Relaxed structures: AgCu2SbTe4

Hydrostatic pressure was applied to AgCu2SbTe4. The atoms and the lattice relaxed at each pressure.

AgCu2SbTe4 (I-42m), relaxed in r2SCAN+SOC:
{"group": "I-42m", "cell": {"a": 6.217, "c": 12.259}, "sites": [["Ag", "2a", 0, 0, 0], ["Cu", "4d", 0, 0.5, 0.25], ["Sb", "2b", 0, 0, 0.5], ["Te", "8i", 0.2463, 0.2463, 0.1418]]}

AgCu2SbTe4 (I-42m), at 2 GPa, relaxed in r2SCAN:
{"group": "I-42m", "cell": {"a": 6.145, "c": 12.068}, "sites": [["Ag", "2a", 0, 0, 0], ["Cu", "4d", 0, 0.5, 0.25], ["Sb", "2b", 0, 0, 0.5], ["Te", "8i", 0.2462, 0.2462, 0.1418]]}

AgCu2SbTe4 (I-42m), at 2 GPa, relaxed in PBEsol:
{"group": "I-42m", "cell": {"a": 6.075, "c": 12.009}, "sites": [["Ag", "2a", 0, 0, 0], ["Cu", "4d", 0, 0.5, 0.25], ["Sb", "2b", 0, 0, 0.5], ["Te", "8i", 0.2423, 0.2423, 0.1427]]}

AgCu2SbTe4 (I-42m), at 2 GPa, relaxed in r2SCAN+SOC:
{"group": "I-42m", "cell": {"a": 6.141, "c": 12.105}, "sites": [["Ag", "2a", 0, 0, 0], ["Cu", "4d", 0, 0.5, 0.25], ["Sb", "2b", 0, 0, 0.5], ["Te", "8i", 0.2455, 0.2455, 0.858]]}

AgCu2SbTe4 (I-42m), at 2 GPa, relaxed in HSE06:
{"group": "I-42m", "cell": {"a": 6.19, "c": 11.961}, "sites": [["Ag", "2a", 0, 0, 0], ["Cu", "4d", 0, 0.5, 0.25], ["Sb", "2b", 0, 0, 0.5], ["Te", "8i", 0.2494, 0.2494, 0.3602]]}

AgCu2SbTe4 (I-42m), at 4 GPa, relaxed in r2SCAN:
{"group": "I-42m", "cell": {"a": 6.082, "c": 11.939}, "sites": [["Ag", "2a", 0, 0, 0], ["Cu", "4d", 0, 0.5, 0.25], ["Sb", "2b", 0, 0, 0.5], ["Te", "8i", 0.2456, 0.2456, 0.142]]}

AgCu2SbTe4 (I-42m), at 4 GPa, relaxed in PBEsol:
{"group": "I-42m", "cell": {"a": 6.018, "c": 11.888}, "sites": [["Ag", "2a", 0, 0, 0], ["Cu", "4d", 0, 0.5, 0.25], ["Sb", "2b", 0, 0, 0.5], ["Te", "8i", 0.2421, 0.2421, 0.8573]]}

AgCu2SbTe4 (I-42m), at 4 GPa, relaxed in r2SCAN+SOC:
{"group": "I-42m", "cell": {"a": 6.078, "c": 11.974}, "sites": [["Ag", "2a", 0, 0, 0], ["Cu", "4d", 0, 0.5, 0.25], ["Sb", "2b", 0, 0, 0.5], ["Te", "8i", 0.245, 0.245, 0.1421]]}

AgCu2SbTe4 (I-42m), at 4 GPa, relaxed in HSE06:
{"group": "I-42m", "cell": {"a": 6.123, "c": 11.827}, "sites": [["Ag", "2a", 0, 0, 0], ["Cu", "4d", 0, 0.5, 0.25], ["Sb", "2b", 0, 0, 0.5], ["Te", "8i", 0.2495, 0.2495, 0.1402]]}

AgCu2SbTe4 (I-42m), at 6 GPa, relaxed in r2SCAN:
{"group": "I-42m", "cell": {"a": 6.029, "c": 11.824}, "sites": [["Ag", "2a", 0, 0, 0], ["Cu", "4d", 0, 0.5, 0.25], ["Sb", "2b", 0, 0, 0.5], ["Te", "8i", 0.2451, 0.2451, 0.1421]]}

AgCu2SbTe4 (I-42m), at 6 GPa, relaxed in PBEsol:
{"group": "I-42m", "cell": {"a": 5.971, "c": 11.762}, "sites": [["Ag", "2a", 0, 0, 0], ["Cu", "4d", 0, 0.5, 0.25], ["Sb", "2b", 0, 0, 0.5], ["Te", "8i", 0.2419, 0.2419, 0.1429]]}

AgCu2SbTe4 (I-42m), at 6 GPa, relaxed in r2SCAN+SOC:
{"group": "I-42m", "cell": {"a": 6.024, "c": 11.859}, "sites": [["Ag", "2a", 0, 0, 0], ["Cu", "4d", 0, 0.5, 0.25], ["Sb", "2b", 0, 0, 0.5], ["Te", "8i", 0.2445, 0.2445, 0.8578]]}

AgCu2SbTe4 (I-42m), at 6 GPa, relaxed in HSE06:
{"group": "I-42m", "cell": {"a": 6.068, "c": 11.707}, "sites": [["Ag", "2a", 0, 0, 0], ["Cu", "4d", 0, 0.5, 0.25], ["Sb", "2b", 0, 0, 0.5], ["Te", "8i", 0.2487, 0.2487, 0.1405]]}
